Li3GdAg4 (Im-3m)

Li3GdAg4 was built from GdAg (Pm-3m) by replacing 75% of the Gd by Li in an ordered pattern.

PBEsol: plane-wave DFT (VASP), gave the structure
PET-OMat-S: machine-learned potential, relaxed for itself
LAK: meta-GGA DFT (VASP), relaxed for itself

Computing times, on virtual CPUs of a shared Intel Xeon server
Method | k-points | One run
PBEsol (VASP) | 7×7×7 | 2.3 min on 6 CPUs
LAK (VASP) | 7×7×7 | 2.9 min on 12 CPUs
PET-OMat-S | n/a | under 1 s on 1 CPU
One run is the wall time to compute the 8-atom cell from scratch, at fixed geometry with those k-points, plus any analysis of its bands, orbitals and charges, which differs between methods.

A machine-learned potential finds that this structure, once disturbed, distorts and gains at least 18 meV per atom. In a related crystal, the density of states within 0.4 eV of E_F still moved on a denser k-mesh. PBEsol: Without U the 4f levels lie too near the Fermi level. LAK: Without U the 4f levels lie too near the Fermi level. The density of states is a broadened average over interpolated bands, and can be 20% or more from the value at the Fermi level itself. The spins were started parallel, and another order may lie lower.

Cubic, Im-3m (No. 229), with a = 6.667 Å
Ag 8c (1/4, 1/4, 1/4)
Li 6b (0, 0, 1/2)
Gd 2a (0, 0, 0)

At 0 K, PET-OMat-S finds it unstable, with imaginary vibration at the zone centre (down to 37i cm⁻¹).

Property | PBEsol | PET-OMat-S | LAK
Formation energy (eV/atom) | −0.094 | −0.142 | n/a
Spin moment per atom (μB) | 0.91 | n/a | 0.97
Volume per atom (Å³) | 18.52 | 19.59 | 21.17
Bulk modulus (GPa) | n/a | 42 | n/a
Density of states within 0.4 eV of E_F (states/eV per atom) | 0.80 | n/a | 0.48

It has no band gap in PBEsol.